Relaxed structures: In4Ga4P5As3

In In4Ga4P5As3, every In atom was replaced by Al or Sb. Each began in the structure of In4Ga4P5As3, and the atoms and the lattice relaxed within its symmetry.

In4Ga4P5As3 (Cm), relaxed in PBE (VASP):
{"group": "Cm", "cell": {"a": 14.287, "b": 8.226, "c": 7.142, "beta": 110.1}, "sites": [["As", "2a", 0.1922, 0, 0.1122], ["As", "2a", 0.4414, 0.5, 0.6106], ["As", "2a", 0.4422, 0, 0.6126], ["Ga", "4b", 0.0014, 0.2499, 0.4924], ["Ga", "4b", 0.2501, 0.256, 0.995], ["In", "2a", 0.0004, 0.5, 0.0034], ["In", "2a", 0.2458, 0.5, 0.4917], ["In", "2a", 0.2468, 0, 0.5044], ["In", "2a", 0.4969, 0.5, 0.0019], ["P", "2a", 0.1918, 0.5, 0.1105], ["P", "4b", 0.1819, 0.2524, 0.6317], ["P", "4b", 0.4317, 0.2497, 0.1315]]}
